Relaxed structures: ZrTiSe4

The amount of Na in ZrTiSe4 was varied, by putting it in place of one Ti atom in cells of 48 and 24 atoms. In each cell the atoms and the lattice relaxed.

Na substituting for Ti in ZrTiSe4 (P2/m), 12.5% Na, relaxed in r2SCAN+rVV10:
{"group": "C2/m", "cell": {"a": 17.565, "b": 14.812, "c": 12.123, "beta": 133.39}, "sites": [["Na", "2d", 0, 0.5, 0.5], ["Se", "4i", 0.1592, 0.5, 0.2886], ["Se", "4i", 0.16, 0, 0.7889], ["Se", "4i", 0.161, 0, 0.2885], ["Se", "4i", 0.1786, 0.5, 0.8157], ["Se", "8j", 0.0747, 0.1258, 0.9502], ["Se", "8j", 0.0779, 0.376, 0.9531], ["Se", "8j", 0.0788, 0.1214, 0.4539], ["Se", "8j", 0.086, 0.3582, 0.4569], ["Se", "8j", 0.1587, 0.2511, 0.2861], ["Se", "8j", 0.1606, 0.2475, 0.7913], ["Ti", "2a", 0, 0, 0], ["Ti", "2b", 0, 0.5, 0], ["Ti", "2c", 0, 0, 0.5], ["Ti", "4g", 0, 0.2483, 0], ["Ti", "4h", 0, 0.2518, 0.5], ["Zr", "8j", 0.2462, 0.376, 0.7487], ["Zr", "8j", 0.2494, 0.3749, 0.2497]]}

Na substituting for Ti in ZrTiSe4 (P2/m), 12.5% Na, relaxed in rVV10:
{"group": "C2/m", "cell": {"a": 17.685, "b": 14.964, "c": 12.151, "beta": 133.18}, "sites": [["Na", "2d", 0, 0.5, 0.5], ["Se", "4i", 0.1594, 0.5, 0.2909], ["Se", "4i", 0.1604, 0, 0.7911], ["Se", "4i", 0.1613, 0, 0.2909], ["Se", "4i", 0.1785, 0.5, 0.8175], ["Se", "8j", 0.0748, 0.1258, 0.9482], ["Se", "8j", 0.0781, 0.376, 0.9514], ["Se", "8j", 0.0788, 0.1215, 0.4521], ["Se", "8j", 0.086, 0.3586, 0.4548], ["Se", "8j", 0.1588, 0.2512, 0.2883], ["Se", "8j", 0.1609, 0.2477, 0.7934], ["Ti", "2a", 0, 0, 0], ["Ti", "2b", 0, 0.5, 0], ["Ti", "2c", 0, 0, 0.5], ["Ti", "4g", 0, 0.2478, 0], ["Ti", "4h", 0, 0.2523, 0.5], ["Zr", "8j", 0.2462, 0.3761, 0.7484], ["Zr", "8j", 0.2493, 0.3748, 0.2496]]}

Na substituting for Ti in ZrTiSe4 (P2/m), 25% Na, relaxed in r2SCAN+rVV10:
{"group": "C2/m", "cell": {"a": 11.956, "b": 14.958, "c": 8.725, "beta": 132.5}, "sites": [["Na", "2d", 0, 0.5, 0.5], ["Se", "4i", 0.0331, 0, 0.8248], ["Se", "4i", 0.0439, 0.5, 0.8651], ["Se", "8j", 0.0315, 0.2495, 0.8221], ["Se", "8j", 0.1985, 0.1231, 0.6468], ["Se", "8j", 0.2139, 0.3597, 0.6692], ["Ti", "2c", 0, 0, 0.5], ["Ti", "4h", 0, 0.2499, 0.5], ["Zr", "8j", 0.2471, 0.3753, 0.9954]]}

Na substituting for Ti in ZrTiSe4 (P2/m), 25% Na, relaxed in rVV10:
{"group": "C2/m", "cell": {"a": 12.038, "b": 15.107, "c": 8.833, "beta": 132.65}, "sites": [["Na", "2d", 0, 0.5, 0.5], ["Se", "4i", 0.0308, 0, 0.8237], ["Se", "4i", 0.0415, 0.5, 0.861], ["Se", "8j", 0.0293, 0.2496, 0.8207], ["Se", "8j", 0.201, 0.1229, 0.649], ["Se", "8j", 0.2167, 0.3595, 0.6708], ["Ti", "2c", 0, 0, 0.5], ["Ti", "4h", 0, 0.2498, 0.5], ["Zr", "8j", 0.2467, 0.3756, 0.9944]]}
